Crystal record: ZrTiPd2Si2 (P-4m2)

ZrTiPd2Si2 was modelled from ZrTiPt2Si2 (P-4m2; itself made from TiPtSi by substitution) by replacing Pt by Pd.

Method
VASP relaxed the cell in HSE06, with PBE PAW potentials (Si, Ti_sv, Zr_sv, Pd), a 450 eV cutoff, Gaussian smearing of 0.02 eV, 25% exact exchange screened at 0.2 1/Å, and energies, forces and stresses corrected to twice the k-points along each axis by r2SCAN's change. A copy was also relaxed with r2SCAN (VASP), the machine-learned potential SevenNet-l3i5 and rSCAN (GPAW).

Computing times, on virtual CPUs of a shared Intel Xeon server
Method | k-points | One run
HSE06 (VASP) | 3×3×2 | not given
r2SCAN (VASP) | 6×6×4 | not given
rSCAN (GPAW) | 6×6×4 | 3 min on 4 CPUs
DD-RSH-CAM (VASP) | 3×3×2 | not given
SevenNet-l3i5 | n/a | under 1 s on 1 CPU
One run is the wall time to compute the 6-atom cell from scratch, at fixed geometry with those k-points, plus any analysis of its bands, orbitals and charges, which differs between methods. One run of DD-RSH-CAM (VASP) leaves out the run for its permittivity. Semilocal runs correct the energies, forces and stresses of HSE06 (VASP) for a coarse k-mesh, and a single run's time leaves them out.

The HSE06 k-mesh is coarse, which can put its gap about 0.1 eV off.

Structure
Tetragonal, P-4m2 (No. 115), with a = 4.202 Å, c = 5.940 Å
Si 1a (0, 0, 0), 1c (1/2, 1/2, 1/2)
Ti 1b (1/2, 1/2, 0)
Zr 1d (0, 0, 1/2)
Pd 2g (1/2, 0, 0.237)

Properties
Property | HSE06 | r2SCAN | SevenNet-l3i5 | rSCAN
Band gap (eV) | 1.07 | 0.85 | n/a | 0.84
Formation energy (eV/atom) | −0.834 | −0.762 | −0.695 | −0.752
Volume per atom (Å³) | 17.48 | 17.70 | 18.03 | 17.67
Bulk modulus (GPa) | 157 | 153 | 137 | n/a
Harmonic-mean hole mass (m_e) | n/a | 0.69 | n/a | 0.70
Shear modulus (GPa) | 65 | 63 | 36 | n/a
Debye temperature from elasticity (K) | 408 | 402 | 307 | n/a
Highest TO phonon at Γ (cm⁻¹) | n/a | n/a | 302 | n/a

In HSE06 the valence edge is mainly Ti d, Pd p and Zr d.

Stability
At 0 K, PBEsol in the program VASP finds no imaginary vibration at the zone centre.